Mg2TiB6 (C2/m)

Mg2TiB6 was built from Mg2MnB6 (C2/m; itself made from MgB2 by substitution) by replacing Mn by Ti.

How was it computed?
Structure relaxed by PBE in the program VASP. Relaxed separately: the machine-learned potential MACE-MPA-0.

Computing times, on virtual CPUs of a shared server
Method | k-points | Work | Runs | Total CPU time
PBE (VASP) | 10×10×5 | 4 cells of 9 atoms, relaxed | 23 | 2.2 h
r2SCAN (VASP) | 10×10×5 | 4 cells of 9 atoms, fixed geometry | 4 | 1.7 h
MACE-MPA-0 | n/a | 4 cells of 9 atoms, relaxed, some with phonons and elastic constants | 140 | 3.1 min
This crystal was computed as one of a series. A total includes any relaxation, mostly from another method's geometry, and further runs for band edges, spin states, other properties or references, whose cells and meshes can differ.

The density of states is a broadened average over interpolated bands, and can be 20% or more from the value at the Fermi level itself.

Where are the atoms?
The crystal is monoclinic (C2/m). Its primitive cell in JSON:
{"lattice_angstrom": [[4.3112, -1.5312, -0.0468], [4.3112, 1.5312, -0.0468], [-0.4386, 0.0, 6.2822]], "species": ["B", "B", "B", "B", "B", "B", "Mg", "Mg", "Ti"], "fractional": [[0.3972, 0.3972, 0.7296], [0.2808, 0.2808, 0.9478], [0.0507, 0.0507, 0.3832], [0.9493, 0.9493, 0.6168], [0.7192, 0.7192, 0.0522], [0.6028, 0.6028, 0.2704], [0.6691, 0.6691, 0.6666], [0.3309, 0.3309, 0.3334], [0.0, 0.0, 0.0]]}

What does the calculation predict?
Property | Method and value
Formation energy (eV/atom) | PBE gives −0.395, MACE-MPA-0 gives −0.463
Volume per atom (Å³) | PBE gives 9.21, MACE-MPA-0 gives 9.08
Bulk modulus (GPa) | MACE-MPA-0 gives 198
Density of states at E_F (states/eV per atom) | PBE gives 0.24

It has no band gap in PBE, and the states at the Fermi level are mainly Ti d and B p.

What is known of its stability?
At 0 K, MACE-MPA-0 finds no imaginary vibration in a supercell of 72 atoms.